Crystal record: In2SnGeO7 (Imma)

In2SnGeO7 was built from In2Ge2O7 (Fd-3m) by replacing 50% of the Ge by Sn in an ordered pattern.

r2SCAN: meta-GGA DFT (VASP), gave the structure
HSE06: hybrid DFT (VASP), at the r2SCAN geometry
PBEsol: plane-wave DFT (GPAW), relaxed for itself
MACE-MPA-0: machine-learned potential, relaxed for itself

Computing times, on virtual CPUs of a shared Intel Xeon server
Method | k-points | One run
r2SCAN (VASP) | 4×4×4 | not given
PBEsol (GPAW) | 4×4×4 | 3.1 min on 8 CPUs
TPSS (VASP) | 4×4×4 | not given
mTASK (VASP) | 4×4×4 | not given
HSE06 (VASP) | 2×2×2 | not given
MACE-MPA-0 | n/a | 1.2 s on 1 CPU
One run is the wall time to compute the 22-atom cell from scratch, at fixed geometry with those k-points, plus any analysis of its bands, orbitals and charges, which differs between methods.

Optical values are for the mean permittivity over polarisations, from direct transitions, broadened by 0.1 eV or more, and lack excitons, local fields and phonons. They have a k-mesh of their own (6×6×6), which can leave them a few per cent off. For HSE06 they come from the transitions of r2SCAN, all moved by the difference between the direct gaps, which can jump by a few tenths of an eV where that gap changes its k-point or its bands. The onset of absorption is not the band gap. In tests on known crystals, it was typically 23% too low in PBEsol and 8% too low in r2SCAN, but 9% too high with the hybrid HSE06. In tests on transparent crystals, the index at 589 nm was typically 11% too high in PBEsol and 6% too high in r2SCAN, and 3 or 4% off with the hybrid HSE06. In tests on known crystals, the index and extinction at 193 nm were typically 0.1 off, and at times 0.6. A method whose gap is too narrow can find absorption in a crystal that is really transparent at that wavelength.

Property | r2SCAN | HSE06 | PBEsol | MACE-MPA-0
Band gap (eV) | 1.37 | 2.37 | 0.73 | n/a
Formation energy (eV/atom) | −1.841 | n/a | −1.676 | −1.735
Volume per atom (Å³) | 11.41 | n/a | 11.40 | 11.78
Onset of strong absorption (10 per μm), in eV | 3.72 | 4.32 | 3.20 | n/a
Reflectance at 589 nm (%) | 13.5 | 11.3 | 16.8 | n/a
Refractive index at 589 nm | 2.16 | 2.01 | 2.37 | n/a
Extinction coefficient at 193 nm | 0.60 | 0.41 | 0.73 | n/a
Bulk modulus (GPa) | n/a | n/a | n/a | 176

In r2SCAN the gap is direct; the valence edge is mainly O p; the conduction edge is mainly In s and O s.

At 0 K, MACE-MPA-0 finds it unstable, with imaginary vibration at the zone centre (down to 66i cm⁻¹). Its r2SCAN energy of mixing from In2Ge2O7 and In2Sn2O7 in the Fd-3m structure is −4 meV/atom.

Orthorhombic, Imma (No. 74), with a = 6.982 Å, b = 7.154 Å, c = 10.052 Å
O 4e (0, 1/4, 0.3805), 16j (0.225, 0.552, 0.1240), 4e (0, 1/4, 0.1036), 4e (0, 1/4, 0.6950)
Ge 4d (1/4, 1/4, 3/4)
Sn 4a (0, 0, 0)
In 4c (1/4, 1/4, 1/4), 4b (0, 0, 1/2)

In has 8 O at 2.15 to 2.65 Å; Sn has 6 O at 2.04 to 2.07 Å; Ge has 6 O at 1.83 to 1.91 Å.